Crystal record: LiMn5O7F (R3m)

The starting structure is Materials Project mp-753411.

Method
VASP relaxed the atoms and the lattice in PBE+U, with PBE PAW potentials (Li_sv, O, F, Mn_pv), a 520 eV cutoff, Gaussian smearing of 0.05 eV, U = 3.9 eV on Mn d and 5×5×5 k-points along the computed cell's own vectors. r2SCAN was run once at that geometry, with no U, from the same starting spins. The spins are collinear and spin–orbit coupling is left out, so no moment has an orbital part. An atom's moment is the part within a sphere round it, so the atoms' moments needn't add up to the cell's. In a test, such moments on V to Ni lay typically 0.2 to 0.4 μB from measured ordered moments. In a test, a search of spin orders like the one below ended with antiparallel spins for three in four known antiferromagnets, and with parallel ones for seven in eight ferromagnets.

Computing times, on virtual CPUs of a shared server
Method | k-points | Work | Runs | Total CPU time
PBE+U (VASP) | 5×5×5 | 1 cell of 14 atoms, relaxed | 6 | 2 h
r2SCAN (VASP) | 5×5×5 | 1 cell of 14 atoms, fixed geometry | 1 | 42 min
A total includes any relaxation, mostly from another method's geometry, and further runs for band edges, spin states, other properties or references, whose cells and meshes can differ.

A machine-learned potential finds that the relaxed structure, once disturbed, distorts and gains about 10 meV per atom or more. In a metal, r2SCAN tends to overstate moments. The PBE+U formation energy is against the pure elements, each relaxed by the same method but with no U on Mn. It includes the fitted corrections of Wang et al. (2021) that the Materials Project uses: −0.687 eV for each O, −0.462 eV for each F and −1.668 eV for each Mn. In a test on known compounds, such values lay typically 0.05 eV per atom from measured enthalpies, and over 0.18 in one case of ten. It doesn't show whether the crystal is stable against other compounds.

Structure
The crystal is trigonal, R3m (No. 160, hexagonal axes), with a = 6.164 Å, c = 14.720 Å. These and the sites are of the conventional cell, and the computed one has 14 atoms.

Element | Site | Position | Spin moment in PBE+U (μB) | Spin moment in r2SCAN (μB)
Li | 3a | 0, 0, 0.7627 | 0.00 | 0.00
O | 9b | 0.0393, 0.5197, 0.1378 | −0.09 | −0.01
O | 9b | 0.2929, 0.1464, 0.2806 | −0.09 | −0.02
O | 3a | 0, 0, 0.1224 | 0.15 | 0.24
F | 3a | 0, 0, 0.6349 | 0.08 | 0.10
Mn | 3a | 0, 0, 0.3764 | 4.20 | 4.02
Mn | 3a | 0, 0, 0.9872 | 4.53 | 4.40
Mn | 9b | 0.1635, 0.3269, 0.2038 | 3.96 | 3.83

Results
Net spin moment of the 14-atom cell: PBE+U gives 21.00 μB, r2SCAN gives 21.00 μB
Formation energy: PBE+U gives −2.147 eV/atom
Volume: PBE+U gives 11.53 Å³ per atom

In PBE+U the state given has parallel spins, and no gap or one of under 0.1 eV. Its spins started with sizes of 5 μB on Mn. The crystal was first relaxed from a start with parallel spins, and two other patterns of signs were then tried at that geometry. The first state is the one given. The nearest other had antiparallel spins that don't cancel, with a net moment of 5.00 μB for this cell, and lay 6 meV per atom of Mn above it. So small a difference leaves the true order open. The relaxation kept the symmetry of the atoms and their starting spins. Any distortions of under 0.02 Å were then averaged out.